Y5AuSe4 (I4/m)

The starting structure is a calculated one from the Alexandria database (agm006087846).

Method
Structure relaxed by r2SCAN in our DFT code. Relaxed separately: PBEsol (our DFT code) and the machine-learned potential SevenNet-l3i5.

Computing times, on virtual CPUs of a shared AMD EPYC server
Method | k-points | One run
r2SCAN (our DFT code) | 7×7×7 | 1.7 min on 1 CPU
r2SCAN (VASP) | 7×7×7 | not given
PBEsol (our DFT code) | 7×7×7 | 64 s on 1 CPU
HSE06 (our DFT code) | 7×7×7 | 2.2 min on 16 CPUs
SevenNet-l3i5 | n/a | under 1 s on 1 CPU
One run is the wall time to compute the 10-atom cell from scratch, at fixed geometry with those k-points, plus any analysis of its bands, orbitals and charges, which differs between methods.

The density of states is a broadened average over interpolated bands, and can be 20% or more from the value at the Fermi level itself.

Structure
The crystal is tetragonal (I4/m). Its primitive cell in POSCAR format:
Y5AuSe4
1.0
-4.5856 4.5856 2.9143
4.5856 -4.5856 2.9143
4.5856 4.5856 -2.9143
Se Y Au
4 5 1
Direct
0.0961 0.6958 0.7919
0.9039 0.3042 0.2081
0.3042 0.0961 0.4003
0.6958 0.9039 0.5997
0 0 0
0.2059 0.4006 0.6065
0.7941 0.5994 0.3935
0.5994 0.2059 0.8053
0.4006 0.7941 0.1947
0.5 0.5 0

Stability
At 0 K, PBEsol finds no imaginary vibration at the zone centre.

Properties
Property | r2SCAN | PBEsol | SevenNet-l3i5
Formation energy (eV/atom) | −1.853 | −1.678 | −1.542
Volume per atom (Å³) | 24.51 | 23.50 | 24.95
Bulk modulus (GPa) | n/a | 82 | 59
Density of states at E_F (states/eV per atom) | 0.31 | 0.35 | n/a
Shear modulus (GPa) | n/a | 43 | 22
Debye temperature from elasticity (K) | n/a | 291 | 214
Highest phonon at Γ (cm⁻¹) | n/a | 201 | 179

It has no band gap in r2SCAN, and the states at the Fermi level are mainly Y d. It has none in HSE06 either.